Hexagonal SrCa5Se6 from first principles

SrCa5Se6 was built from BaSe (P63/mmc) by replacing Ba by Ca, then replacing 16.7% of the Ca by Sr in an ordered pattern.

Method
The geometry is from HSE06 (VASP, 450 eV cutoff) under symmetry constraints. Values from r2SCAN (VASP) and the machine-learned potential MACE-MPA-0 follow a separate relaxation.

Computing times, on virtual CPUs of a shared Intel Xeon server
Method | k-points | One run
HSE06 (VASP) | 2×2×2 | not given
r2SCAN (VASP) | 5×5×4 | not given
GLLB-SC (GPAW) | 5×5×4 | 9.6 min on 2 CPUs
v2-sregTM (VASP) | 5×5×4 | not given
r2SCAN0 (VASP) | 3×3×2 | not given
MACE-MPA-0 | n/a | under 1 s on 1 CPU
One run is the wall time to compute the 12-atom cell from scratch, at fixed geometry with those k-points, plus any analysis of its bands, orbitals and charges, which differs between methods. Semilocal runs correct the energies, forces and stresses of HSE06 (VASP) for a coarse k-mesh, and a single run's time leaves them out.

The HSE06 k-mesh is coarse, which can put its gap about 0.05 eV off.

Structure
data_SrCa5Se6
_symmetry_space_group_name_H-M 'P-62m'
_symmetry_Int_Tables_number 189
_cell_length_a 7.161
_cell_length_b 7.161
_cell_length_c 7.39
_cell_angle_alpha 90
_cell_angle_beta 90
_cell_angle_gamma 120
loop_
_atom_site_label
_atom_site_fract_x
_atom_site_fract_y
_atom_site_fract_z
Se1 0 0.6591 0.2469
Sr1 0 0 0.5
Ca1 0.3333 0.6667 0.5
Ca2 0 0.3324 0

Stability
At 0 K, MACE-MPA-0 finds no imaginary vibration at the zone centre. Its HSE06 energy of mixing from CaSe and SrSe in the P63/mmc structure is +6 meV/atom.

Properties
Property | HSE06 | r2SCAN | MACE-MPA-0
Band gap (eV) | 2.59 | 2.08 | n/a
Formation energy (eV/atom) | −2.072 | −2.172 | −1.906
Volume per atom (Å³) | 27.34 | 27.37 | 27.65
Bulk modulus (GPa) | n/a | n/a | 46
Harmonic-mean electron mass (m_e) | n/a | 0.535 | n/a

In HSE06 the gap is indirect; the valence edge is mainly Se p; the conduction edge is mainly Ca d. GLLB-SC in the program GPAW disagrees on the band gap, giving 3.64 eV. r2SCAN0 typically makes a semiconductor's gap 0.7 eV too wide. The hybrid r2SCAN0 in the program VASP disagrees on the band gap, giving 3.54 eV.